Relaxed structures: Ge2As2Te5

The amount of Bi in Ge2As2Te5 was varied, by putting it in place of one Te atom (next to 6 Ge) in cells of 36 and 9 atoms. In each cell the atoms and the lattice relaxed.

Ge2As2Te5 (P-3m1), relaxed in rev-vdW-DF2 (VASP):
{"group": "P-3m1", "cell": {"a": 4.15, "c": 16.649}, "sites": [["As", "2c", 0, 0, 0.1779], ["Ge", "2d", "1/3", "2/3", 0.6067], ["Te", "1b", 0, 0, 0.5], ["Te", "2d", "1/3", "2/3", 0.2891], ["Te", "2d", "1/3", "2/3", 0.9157]]}

Ge2As2Te5 (P-3m1), relaxed in optB88-vdW (Quantum ESPRESSO):
{"group": "P-3m1", "cell": {"a": 4.181, "c": 16.775}, "sites": [["As", "2c", 0, 0, 0.1782], ["Ge", "2d", "1/3", "2/3", 0.6063], ["Te", "1b", 0, 0, 0.5], ["Te", "2d", "1/3", "2/3", 0.2899], ["Te", "2d", "1/3", "2/3", 0.9148]]}

Ge2As2Te5 (P-3m1), relaxed in LDA (CP2K):
{"group": "P-3m1", "cell": {"a": 4.09, "c": 16.404}, "sites": [["As", "2c", 0, 0, 0.1792], ["Ge", "2d", "1/3", "2/3", 0.6061], ["Te", "1b", 0, 0, 0.5], ["Te", "2d", "1/3", "2/3", 0.2903], ["Te", "2d", "1/3", "2/3", 0.9151]]}

Bi substituting for Te (next to 6 Ge) in Ge2As2Te5 (P-3m1), 5% Bi, relaxed in rev-vdW-DF2 (VASP):
{"group": "P-3m1", "cell": {"a": 8.283, "c": 16.627}, "sites": [["As", "2c", 0, 0, 0.1731], ["As", "6i", 0.0005, 0.5002, 0.8217], ["Bi", "1b", 0, 0, 0.5], ["Ge", "2d", "1/3", "2/3", 0.3909], ["Ge", "6i", 0.1657, 0.3315, 0.6058], ["Te", "2d", "1/3", "2/3", 0.0836], ["Te", "2d", "1/3", "2/3", 0.7118], ["Te", "3f", 0, 0.5, 0.5], ["Te", "6i", 0.1666, 0.3332, 0.2883], ["Te", "6i", 0.1674, 0.3348, 0.918]]}

Bi substituting for Te (next to 6 Ge) in Ge2As2Te5 (P-3m1), 5% Bi, relaxed in LDA (CP2K):
{"group": "P-3m1", "cell": {"a": 8.163, "c": 16.381}, "sites": [["As", "2c", 0, 0, 0.1752], ["As", "6i", 0.0008, 0.5004, 0.8206], ["Bi", "1b", 0, 0, 0.5], ["Ge", "2d", "1/3", "2/3", 0.3919], ["Ge", "6i", 0.1653, 0.3307, 0.6054], ["Te", "2d", "1/3", "2/3", 0.0843], ["Te", "2d", "1/3", "2/3", 0.7104], ["Te", "3f", 0, 0.5, 0.5], ["Te", "6i", 0.1665, 0.3331, 0.2895], ["Te", "6i", 0.1674, 0.3348, 0.9174]]}

Bi substituting for Te (next to 6 Ge) in Ge2As2Te5 (P-3m1), 20% Bi, relaxed in rev-vdW-DF2 (VASP) (doubtful):
9
Lattice="4.1119 0 0 -2.056 3.561 0 0 0 16.7141" pbc="T T T"
Te 2.056 1.187 1.297
As 0 0 2.916
Te 0 2.374 4.763
Ge 2.056 1.187 6.558
Bi 0 0 8.357
Ge 0 2.374 10.156
Te 2.056 1.187 11.951
As 0 0 13.798
Te 0 2.374 15.418

Bi substituting for Te (next to 6 Ge) in Ge2As2Te5 (P-3m1), 20% Bi, relaxed in optB88-vdW (Quantum ESPRESSO):
9
Lattice="4.1393 0 0 -2.0697 3.5847 0 0 0 16.8754" pbc="T T T"
Te 2.07 1.195 1.322
As 0 0 2.944
Te 0 2.39 4.818
Ge 2.07 1.195 6.613
Bi 0 0 8.438
Ge 0 2.39 10.262
Te 2.07 1.195 12.058
As 0 0 13.931
Te 0 2.39 15.553

Bi substituting for Te (next to 6 Ge) in Ge2As2Te5 (P-3m1), 20% Bi, relaxed in r2SCAN+rVV10 (VASP):
9
Lattice="4.0881 0 0 -2.044 3.5404 0 0 0 16.6908" pbc="T T T"
Te 2.044 1.18 1.367
As 0 0 2.967
Te 0 2.36 4.807
Ge 2.044 1.18 6.58
Bi 0 0 8.345
Ge 0 2.36 10.11
Te 2.044 1.18 11.884
As 0 0 13.723
Te 0 2.36 15.323

Bi substituting for Te (next to 6 Ge) in Ge2As2Te5 (P-3m1), 20% Bi, relaxed in LDA (CP2K):
9
Lattice="4.0634 0 0 -2.0317 3.519 0 0 0 16.336" pbc="T T T"
Te 2.032 1.173 1.265
As 0 0 2.869
Te 0 2.346 4.679
Ge 2.032 1.173 6.437
Bi 0 0 8.168
Ge 0 2.346 9.899
Te 2.032 1.173 11.657
As 0 0 13.467
Te 0 2.346 15.071
